Relaxed structures: TaV2MoCN3

Biaxial strain was applied to TaV2MoCN3 in the (0001) plane. Positive strain is tensile. Indices refer to the conventional cell of the ordered crystal (P3m1). The atoms and the rest of the lattice relaxed, so that the only stress is the imposed one.

TaV2MoCN3 (P3m1), -2.4% biaxial strain in the (0001) plane, relaxed in PBE:
{"group": "P3m1", "cell": {"a": 2.781, "c": 11.204}, "sites": [["C", "1a", 0, 0, 0.8635], ["Mo", "1b", "1/3", "2/3", 0.5001], ["N", "1a", 0, 0, 0.628], ["N", "1c", "2/3", "1/3", 0.1384], ["N", "1c", "2/3", "1/3", 0.368], ["Ta", "1b", "1/3", "2/3", 0.0006], ["V", "1b", "1/3", "2/3", 0.2538], ["V", "1b", "1/3", "2/3", 0.7477]]}

TaV2MoCN3 (P3m1), -1.2% biaxial strain in the (0001) plane, relaxed in PBE:
{"group": "P3m1", "cell": {"a": 2.815, "c": 11.146}, "sites": [["C", "1a", 0, 0, 0.864], ["Mo", "1b", "1/3", "2/3", 0.5002], ["N", "1a", 0, 0, 0.6279], ["N", "1c", "2/3", "1/3", 0.1376], ["N", "1c", "2/3", "1/3", 0.3682], ["Ta", "1b", "1/3", "2/3", 0.0005], ["V", "1b", "1/3", "2/3", 0.2539], ["V", "1b", "1/3", "2/3", 0.7476]]}

TaV2MoCN3 (P3m1), +1.2% biaxial strain in the (0001) plane, relaxed in PBE:
{"group": "P3m1", "cell": {"a": 2.883, "c": 11.037}, "sites": [["C", "1a", 0, 0, 0.8653], ["Mo", "1b", "1/3", "2/3", 0.5004], ["N", "1a", 0, 0, 0.6277], ["N", "1c", "2/3", "1/3", 0.136], ["N", "1c", "2/3", "1/3", 0.3687], ["Ta", "1b", "1/3", "2/3", 0.0002], ["V", "1b", "1/3", "2/3", 0.2541], ["V", "1b", "1/3", "2/3", 0.7476]]}

TaV2MoCN3 (P3m1), +2.4% biaxial strain in the (0001) plane, relaxed in PBE:
{"group": "P3m1", "cell": {"a": 2.917, "c": 10.984}, "sites": [["C", "1a", 0, 0, 0.866], ["Mo", "1b", "1/3", "2/3", 0.5005], ["N", "1a", 0, 0, 0.6275], ["N", "1c", "2/3", "1/3", 0.135], ["N", "1c", "2/3", "1/3", 0.369], ["Ta", "1b", "1/3", "2/3", 0.0001], ["V", "1b", "1/3", "2/3", 0.2542], ["V", "1b", "1/3", "2/3", 0.7476]]}

TaV2MoCN3 (P3m1), +2.4% biaxial strain in the (0001) plane, other dimensions held, relaxed in PBE:
{"group": "P3m1", "cell": {"a": 2.917, "c": 11.091}, "sites": [["C", "1a", 0, 0, 0.8659], ["Mo", "1b", "1/3", "2/3", 0.5006], ["N", "1a", 0, 0, 0.6272], ["N", "1c", "2/3", "1/3", 0.1352], ["N", "1c", "2/3", "1/3", 0.3689], ["Ta", "1b", "1/3", "2/3", 0.0002], ["V", "1b", "1/3", "2/3", 0.2542], ["V", "1b", "1/3", "2/3", 0.7479]]}
